Trigonal MgMnO3 from first principles

The starting structure is Materials Project mp-770618.

VASP relaxed the atoms and the lattice in PBE+U, with PBE PAW potentials (O, Mg, Mn_pv), a 520 eV cutoff, Gaussian smearing of 0.05 eV, U = 3.9 eV on Mn d and 6×6×6 k-points along the computed cell's own vectors. r2SCAN was run once at that geometry, with no U, from the same starting spins. The spins are collinear and spin–orbit coupling is left out, so no moment has an orbital part. An atom's moment is the part within a sphere round it, so the atoms' moments needn't add up to the cell's. In a test, such moments on V to Ni lay typically 0.2 to 0.4 μB from measured ordered moments. In a test, a search of spin orders like the one below ended with antiparallel spins for three in four known antiferromagnets, and with parallel ones for seven in eight ferromagnets.

Computing times, on virtual CPUs of a shared Intel Xeon server
Method | k-points | Work | Runs | Total CPU time
PBE+U (VASP) | 6×6×6 | 1 cell of 10 atoms, relaxed | 5 | 38 min
r2SCAN (VASP) | 6×6×6 | 1 cell of 10 atoms, fixed geometry | 1 | 8.9 min
A total includes any relaxation, mostly from another method's geometry, and further runs for band edges, spin states, other properties or references, whose cells and meshes can differ.

The PBE+U formation energy is against the pure elements, each relaxed by the same method but with no U on Mn. It includes the fitted corrections of Wang et al. (2021) that the Materials Project uses: −0.687 eV for each O and −1.668 eV for each Mn. In a test on known compounds, such values lay typically 0.05 eV per atom from measured enthalpies, and over 0.18 in one case of ten. It doesn't show whether the crystal is stable against other compounds.

The crystal is trigonal (R-3). Its 10-atom cell in JSON:
{"lattice_angstrom": [[2.5069, 1.4474, 4.6207], [-2.5069, 1.4474, 4.6207], [0.0, -2.8947, 4.6207]], "species": ["O", "O", "O", "O", "O", "O", "Mg", "Mg", "Mn", "Mn"], "fractional": [[0.5461, 0.2783, 0.9409], [0.2783, 0.9409, 0.5461], [0.9409, 0.5461, 0.2783], [0.0591, 0.4539, 0.7217], [0.7217, 0.0591, 0.4539], [0.4539, 0.7217, 0.0591], [0.86, 0.86, 0.86], [0.14, 0.14, 0.14], [0.6579, 0.6579, 0.6579], [0.3421, 0.3421, 0.3421]]}

Spin moments in μB, in the same order of atoms:
PBE+U: −0.06 −0.06 −0.06 −0.06 −0.06 −0.06 0.01 0.01 3.13 3.13
r2SCAN: 0.00 0.00 0.00 0.00 0.00 0.00 0.01 0.01 2.91 2.91

Property | Method and value
Net spin moment of the 10-atom cell | PBE+U gives 6.00 μB, r2SCAN gives 6.00 μB
Formation energy | PBE+U gives −2.383 eV/atom
Volume | PBE+U gives 10.06 Å³ per atom

In PBE+U the state given has parallel spins, and a gap at the computed k-points. Its spins started with sizes of 5 μB on Mn. The crystal was first relaxed from a start with parallel spins, and two other patterns of signs were then tried at that geometry. The first state is the one given. The nearest other had antiparallel spins that cancel, and lay 4 meV per atom of Mn above it. So small a difference leaves the true order open. The relaxation kept the symmetry of the atoms and their starting spins. Any distortions of under 0.02 Å were then averaged out.

The measured lattice constant a is 4.943 Å (Haraguchi et al., 2019), while PBE+U gives 5.014 Å. The measured lattice constant c is 13.7249 Å (Haraguchi et al., 2019), while PBE+U gives 13.862 Å. The measured ordered moment of Mn is 2.527 μB at 3 K (Haraguchi et al., 2019; it includes the orbital moment), while PBE+U gives 3.13 μB.